Relaxed structures: HfZr2TiN4

One point defect at a time was put into HfZr2TiN4: Ti vacancy; Zr vacancy (site 2 of 2); Hf vacancy. The perfect cell has 32 atoms. Its lattice was held, and the atoms relaxed.

HfZr2TiN4 (R3m), relaxed in PBEsol (Quantum ESPRESSO):
{"group": "R3m", "cell": {"a": 3.155, "c": 30.854}, "sites": [["Hf", "3a", 0, 0, 0.878], ["N", "3a", 0, 0, 0.2525], ["N", "3a", 0, 0, 0.5032], ["N", "3a", 0, 0, 0.7485], ["N", "3a", 0, 0, 0.9956], ["Ti", "3a", 0, 0, 0.6252], ["Zr", "3a", 0, 0, 0.1252], ["Zr", "3a", 0, 0, 0.3719]]}

A neutral Ti vacancy in HfZr2TiN4 (R3m), 32-atom cell, relaxed in PBEsol (Quantum ESPRESSO):
{"group": "R3m", "cell": {"a": 6.311, "c": 30.854}, "sites": [["Hf", "3a", 0, 0, 0.6244], ["Hf", "9b", 0.0053, 0.5027, 0.6198], ["N", "3a", 0, 0, 0.2473], ["N", "3a", 0, 0, 0.5046], ["N", "3a", 0, 0, 0.7523], ["N", "3a", 0, 0, 0.9961], ["N", "9b", 0.0053, 0.5027, 0.9965], ["N", "9b", 0.0147, 0.5074, 0.2492], ["N", "9b", 0.1696, 0.3393, 0.0854], ["N", "9b", 0.1748, 0.3496, 0.8361], ["Ti", "9b", 0.0036, 0.5018, 0.8746], ["Zr", "3a", 0, 0, 0.1247], ["Zr", "3a", 0, 0, 0.3751], ["Zr", "9b", 0.1667, 0.3334, 0.7083], ["Zr", "9b", 0.1691, 0.3383, 0.4636]]}

A neutral Zr vacancy (site 2 of 2) in HfZr2TiN4 (R3m), 32-atom cell, relaxed in PBEsol (Quantum ESPRESSO):
{"group": "R3m", "cell": {"a": 6.311, "c": 30.854}, "sites": [["Hf", "3a", 0, 0, 0.1196], ["Hf", "9b", 0.1692, 0.3384, 0.4575], ["N", "3a", 0, 0, 0.0039], ["N", "3a", 0, 0, 0.251], ["N", "3a", 0, 0, 0.4975], ["N", "3a", 0, 0, 0.7479], ["N", "9b", 0.0054, 0.5027, 0.0039], ["N", "9b", 0.012, 0.506, 0.2524], ["N", "9b", 0.169, 0.3381, 0.0812], ["N", "9b", 0.1725, 0.345, 0.8292], ["Ti", "3a", 0, 0, 0.3747], ["Ti", "9b", 0.0002, 0.5001, 0.3748], ["Zr", "3a", 0, 0, 0.6309], ["Zr", "9b", 0.005, 0.5025, 0.6259], ["Zr", "9b", 0.1672, 0.3344, 0.2084]]}

A neutral Hf vacancy in HfZr2TiN4 (R3m), 32-atom cell, relaxed in PBEsol (Quantum ESPRESSO):
{"group": "R3m", "cell": {"a": 6.311, "c": 30.854}, "sites": [["Hf", "9b", 0.0002, 0.5001, 0.1218], ["N", "3a", 0, 0, 0.0047], ["N", "3a", 0, 0, 0.2509], ["N", "3a", 0, 0, 0.4965], ["N", "3a", 0, 0, 0.7477], ["N", "9b", 0.0055, 0.5027, 0.2506], ["N", "9b", 0.015, 0.5075, 0.4991], ["N", "9b", 0.1671, 0.3343, 0.3378], ["N", "9b", 0.1723, 0.3446, 0.0797], ["Ti", "3a", 0, 0, 0.3722], ["Ti", "9b", 0.1747, 0.3495, 0.7105], ["Zr", "3a", 0, 0, 0.6285], ["Zr", "3a", 0, 0, 0.877], ["Zr", "9b", 0.0016, 0.5008, 0.6278], ["Zr", "9b", 0.0049, 0.5025, 0.8728]]}
